Relaxed structures: La2RhGa

Films of La2RhGa with (010) faces were cut to different thicknesses. Each has the bulk's composition, and bare surfaces. Indices refer to the conventional cell of the ordered crystal (P21/m). The in-plane lattice was held at the bulk's, and all atoms relaxed.

La2RhGa (P21/m), relaxed in PBEsol (Quantum ESPRESSO):
{"group": "P2_1/m", "cell": {"a": 6.17, "b": 3.91, "c": 8.742, "beta": 109.28}, "sites": [["Ga", "2e", 0.3468, 0.25, 0.7124], ["La", "2e", 0.1935, 0.75, 0.4084], ["La", "2e", 0.2781, 0.25, 0.0528], ["Rh", "2e", 0.1122, 0.75, 0.7939]]}

The (010) surface of La2RhGa (P21/m), 3.9 Å film, relaxed in r2SCAN (VASP):
8
Lattice="8.8871 -0.1251 0 -2.1548 5.9479 0 0 0 14.9536" pbc="T T F"
La -0.08 1.656 6.513
Ga 5.485 2.127 6.491
La 3.46 4.758 6.453
Rh -0.086 5.282 7.008
Rh 6.819 0.54 7.945
La 6.812 4.167 8.441
La 3.272 1.065 8.501
Ga 1.247 3.696 8.462

The (010) surface of La2RhGa (P21/m), 3.9 Å film, relaxed in PBEsol (Quantum ESPRESSO):
8
Lattice="8.7421 0.0006 0 -2.0373 5.8239 0 0 0 14.9536" pbc="T T F"
La 3.443 4.739 6.447
La -0.031 1.629 6.532
Ga 5.407 2.19 6.479
Rh -0.007 5.2 6.999
Rh 6.712 0.624 7.954
La 6.736 4.196 8.422
La 3.262 1.086 8.506
Ga 1.298 3.635 8.475

The (010) surface of La2RhGa (P21/m), 5.9 Å film, relaxed in r2SCAN (VASP):
12
Lattice="8.8871 -0.1251 0 -2.1548 5.9479 0 0 0 16.9072" pbc="T T F"
La -0.31 2.105 6.339
Rh 0.195 4.652 6.462
La 3.518 4.772 6.594
Ga 5.409 2.159 6.938
Rh 6.89 0.611 8.454
La 3.064 0.832 8.454
Ga 1.334 3.643 8.454
La 6.905 4.434 8.454
Ga 5.409 2.159 9.969
La 3.518 4.772 10.313
Rh 0.195 4.652 10.445
La -0.31 2.105 10.568

The (010) surface of La2RhGa (P21/m), 5.9 Å film, relaxed in PBEsol (Quantum ESPRESSO):
12
Lattice="8.7421 0.0006 0 -2.0373 5.8239 0 0 0 16.9072" pbc="T T F"
La -0.212 1.963 6.409
Rh 0.241 4.706 6.505
La 3.463 4.746 6.596
Ga 5.361 2.199 6.911
Rh 6.802 0.695 8.454
La 3.023 0.864 8.454
Ga 1.33 3.597 8.454
La 6.891 4.429 8.454
Ga 5.361 2.199 9.997
La 3.463 4.746 10.312
Rh 0.241 4.706 10.402
La -0.212 1.963 10.499

The (010) surface of La2RhGa (P21/m), 7.8 Å film, relaxed in r2SCAN (VASP):
16
Lattice="8.8871 -0.1251 0 -2.1548 5.9479 0 0 0 18.8608" pbc="T T F"
La -0.286 1.976 6.469
La 3.076 4.834 6.476
Rh 0.152 4.949 6.737
Ga 5.152 2.214 6.774
Rh 6.76 0.732 8.045
La 6.827 4.383 8.232
La 2.971 1.035 8.617
Ga 1.098 3.724 8.729
Ga 5.634 2.099 10.132
La 3.761 4.788 10.244
La -0.095 1.44 10.629
Rh -0.028 5.09 10.815
Rh 6.58 0.874 12.124
Ga 1.58 3.609 12.086
La 3.657 0.989 12.385
La 7.019 3.847 12.391

The (010) surface of La2RhGa (P21/m), 7.8 Å film, relaxed in PBEsol (Quantum ESPRESSO):
16
Lattice="8.7421 0.0006 0 -2.0373 5.8239 0 0 0 18.8608" pbc="T T F"
La -0.174 1.936 6.49
La 3.09 4.822 6.511
Rh 0.217 4.935 6.743
Ga 5.103 2.267 6.823
Rh 6.713 0.808 8.087
La 6.782 4.4 8.265
La 2.941 1.076 8.644
Ga 1.132 3.702 8.738
Ga 5.573 2.123 10.123
La 3.764 4.748 10.217
La -0.077 1.425 10.596
Rh -0.008 5.016 10.774
Ga 1.602 3.558 12.038
Rh 6.488 0.89 12.118
La 3.615 1.003 12.35
La 6.879 3.889 12.37
